Relaxed structures: Li4Ag2PbBi

In Li4Ag2PbBi, one Li atom in 16 (next to 4 Ag and 4 Li) was replaced by Al or In. All runs used one cell of 32 atoms, in which the atoms and the lattice relaxed.

Li4Ag2PbBi (R3m), relaxed in r2SCAN+SOC:
{"group": "R3m", "cell": {"a": 4.746, "c": 23.441}, "sites": [["Ag", "3a", 0, 0, 0.3788], ["Ag", "3a", 0, 0, 0.8728], ["Bi", "3a", 0, 0, 0.9989], ["Li", "3a", 0, 0, 0.1251], ["Li", "3a", 0, 0, 0.2475], ["Li", "3a", 0, 0, 0.6237], ["Li", "3a", 0, 0, 0.7519], ["Pb", "3a", 0, 0, 0.5012]]}

Al substituting for Li (next to 4 Ag and 4 Li) in Li4Ag2PbBi (R3m), 1 in 16, relaxed in PBEsol:
{"group": "R3m", "cell": {"a": 9.441, "c": 23.289}, "sites": [["Ag", "3a", 0, 0, 0.3835], ["Ag", "3a", 0, 0, 0.8874], ["Ag", "9b", 0.004, 0.502, 0.8667], ["Ag", "9b", 0.0333, 0.5166, 0.3773], ["Al", "3a", 0, 0, 0.7686], ["Bi", "3a", 0, 0, 0.0113], ["Bi", "9b", 0.0145, 0.5072, 0.9921], ["Li", "3a", 0, 0, 0.1344], ["Li", "3a", 0, 0, 0.2548], ["Li", "3a", 0, 0, 0.6367], ["Li", "9b", 0.0087, 0.5043, 0.7474], ["Li", "9b", 0.0146, 0.5073, 0.2459], ["Li", "9b", 0.0147, 0.5073, 0.1196], ["Li", "9b", 0.0211, 0.5105, 0.623], ["Pb", "3a", 0, 0, 0.5053], ["Pb", "9b", 0.0091, 0.5046, 0.5008]]}

Al substituting for Li (next to 4 Ag and 4 Li) in Li4Ag2PbBi (R3m), 1 in 16, relaxed in r2SCAN+SOC:
{"group": "R3m", "cell": {"a": 9.512, "c": 23.615}, "sites": [["Ag", "3a", 0, 0, 0.3838], ["Ag", "3a", 0, 0, 0.8904], ["Ag", "9b", 0.0041, 0.5021, 0.8644], ["Ag", "9b", 0.041, 0.5205, 0.379], ["Al", "3a", 0, 0, 0.7747], ["Bi", "3a", 0, 0, 0.0133], ["Bi", "9b", 0.0145, 0.5072, 0.9908], ["Li", "3a", 0, 0, 0.1357], ["Li", "3a", 0, 0, 0.2564], ["Li", "3a", 0, 0, 0.6396], ["Li", "9b", 0.0111, 0.5055, 0.7467], ["Li", "9b", 0.016, 0.508, 0.118], ["Li", "9b", 0.0195, 0.5098, 0.2435], ["Li", "9b", 0.0234, 0.5117, 0.6232], ["Pb", "3a", 0, 0, 0.5045], ["Pb", "9b", 0.011, 0.5055, 0.5015]]}

In substituting for Li (next to 4 Ag and 4 Li) in Li4Ag2PbBi (R3m), 1 in 16, relaxed in PBEsol:
{"group": "R3", "cell": {"a": 9.49, "c": 23.341}, "sites": [["Ag", "3a", 0, 0, 0.112], ["Ag", "3a", 0, 0, 0.6154], ["Ag", "9b", 0.154, 0.3361, 0.4635], ["Ag", "9b", 0.161, 0.349, 0.9567], ["Bi", "3a", 0, 0, 0.9896], ["Bi", "9b", 0.1605, 0.8137, 0.3387], ["In", "3a", 0, 0, 0.2358], ["Li", "3a", 0, 0, 0.3656], ["Li", "3a", 0, 0, 0.7442], ["Li", "3a", 0, 0, 0.866], ["Li", "9b", 0.1564, 0.3511, 0.709], ["Li", "9b", 0.1579, 0.8176, 0.5832], ["Li", "9b", 0.1597, 0.8145, 0.0864], ["Li", "9b", 0.1604, 0.3488, 0.2109], ["Pb", "3a", 0, 0, 0.4936], ["Pb", "9b", 0.157, 0.8201, 0.8309]]}

In substituting for Li (next to 4 Ag and 4 Li) in Li4Ag2PbBi (R3m), 1 in 16, relaxed in r2SCAN+SOC:
{"group": "R3", "cell": {"a": 9.563, "c": 23.638}, "sites": [["Ag", "3a", 0, 0, 0.3858], ["Ag", "3a", 0, 0, 0.8905], ["Ag", "9b", 0.0033, 0.4881, 0.868], ["Ag", "9b", 0.0199, 0.4973, 0.3773], ["Bi", "3a", 0, 0, 0.0124], ["Bi", "9b", 0.0141, 0.5185, 0.9938], ["In", "3a", 0, 0, 0.768], ["Li", "3a", 0, 0, 0.1358], ["Li", "3a", 0, 0, 0.2574], ["Li", "3a", 0, 0, 0.6366], ["Li", "9b", 0.0099, 0.5183, 0.7498], ["Li", "9b", 0.0159, 0.5216, 0.2448], ["Li", "9b", 0.0178, 0.4957, 0.1215], ["Li", "9b", 0.0201, 0.4929, 0.6242], ["Pb", "3a", 0, 0, 0.5067], ["Pb", "9b", 0.0051, 0.5131, 0.5028]]}
